Ti2HfMoSe8 (Cm)

Ti2HfMoSe8 was derived from Ti2NbMoSe8 (Cm; itself made from MoSe2 by substitution) by replacing Nb by Hf.

Method
r2SCAN+rVV10: meta-GGA DFT (our DFT code), gave the structure
rVV10: plane-wave DFT (our DFT code), relaxed for itself

Computing times, on virtual CPUs of a shared AMD EPYC server
Method | k-points | One run
r2SCAN+rVV10 (our DFT code) | 8×5×8 | 4 min on 2 CPUs
r2SCAN+rVV10 (VASP) | 8×5×8 | not given
rVV10 (our DFT code) | 8×5×8 | 2.3 min on 2 CPUs
HSE06 (our DFT code) | 8×5×8 | 2.1 min on 16 CPUs
PBEsol+DMFT (w2dynamics) | 10×6×10 | not given
One run is the wall time to compute the 12-atom cell from scratch, at fixed geometry with those k-points, plus any analysis of its bands, orbitals and charges, which differs between methods. DMFT's k-points and times are for primitive cells, which can have fewer atoms, and one run covers its bands and all the iterations of its loop.

The density of states is a broadened average over interpolated bands, and can be 20% or more from the value at the Fermi level itself.

Structure
data_Ti2HfMoSe8
_symmetry_space_group_name_H-M 'Cm'
_symmetry_Int_Tables_number 8
_cell_length_a 26.302
_cell_length_b 3.476
_cell_length_c 6.076
_cell_angle_alpha 90
_cell_angle_beta 103.31
_cell_angle_gamma 90
loop_
_atom_site_label
_atom_site_fract_x
_atom_site_fract_y
_atom_site_fract_z
Ti1 0.1253 0 0.7896
Ti2 0.8752 0 0.2055
Se1 0.5614 0 0.885
Se2 0.3128 0 0.9785
Se3 0.6886 0 0.0127
Se4 0.4375 0 0.1016
Se5 0.0594 0 0.4023
Se6 0.8126 0 0.4844
Se7 0.1903 0 0.5319
Se8 0.9374 0 0.6101
Hf1 0.6246 0 0.2918
Mo1 0.3749 0 0.7069

Properties
Method | Formation energy (eV/atom) | Volume per atom (Å³) | Density of states within 0.4 eV of E_F (states/eV per atom)
r2SCAN+rVV10 | −1.050 | 22.52 | 0.42
rVV10 | −0.850 | 23.08 | 0.55

It has no band gap in r2SCAN+rVV10, and the states at the Fermi level are mainly Mo d, Se p and Ti d. Dynamical mean-field theory (PBEsol+DMFT in w2dynamics; U = 3.2 eV and J = 0.53 eV on Mo d; U = 3.7 eV and J = 0.57 eV on Ti d; a static U of 3 eV on Se p) describes the paramagnet at 600 K. Such results depend on U and J, and some true Mott insulators stay metals. The paramagnet is a Fermi liquid. It has a mass enhancement of 1.2 and no large unscreened d moment.